Relaxed structures: WMoS2Te2

The amount of P in WMoS2Te2 was varied, by putting it in place of one S atom (next to 3 W) in cells of 24 and 12 atoms. In each cell the atoms and the lattice relaxed.

P substituting for S (next to 3 W) in WMoS2Te2 (P3m1), 12.5% P, relaxed in PBE+D3(BJ) (GPAW):
{"group": "P3m1", "cell": {"a": 6.656, "c": 12.573}, "sites": [["Mo", "1c", "2/3", "1/3", 0.2603], ["Mo", "3d", 0.1668, 0.3337, 0.2601], ["P", "1c", "2/3", "1/3", 0.8814], ["S", "1a", 0, 0, 0.3763], ["S", "3d", 0.0002, 0.5001, 0.3767], ["S", "3d", 0.167, 0.334, 0.8796], ["Te", "1a", 0, 0, 0.1087], ["Te", "1c", "2/3", "1/3", 0.6115], ["Te", "3d", 0.166, 0.3321, 0.6106], ["Te", "3d", 0.5007, 0.0014, 0.1079], ["W", "1a", 0, 0, 0.764], ["W", "3d", 0.5003, 0.0005, 0.7644]]}

P substituting for S (next to 3 W) in WMoS2Te2 (P3m1), 25% P, spin-polarized, relaxed in PBE+D3(BJ) (GPAW):
12
Lattice="3.3154 0 0 -1.6577 2.8712 0 0 0 25.3307" pbc="T T T"
Te 1.658 0.957 1.413
Mo 0 0 3.328
S 1.658 0.957 4.801
Te 0 0 7.759
W 1.658 0.957 9.744
P 0 0 11.206
Te 1.658 0.957 14.016
Mo 0 0 15.944
S 1.658 0.957 17.409
Te 0 0 20.342
W 1.658 0.957 22.269
S 0 0 23.753
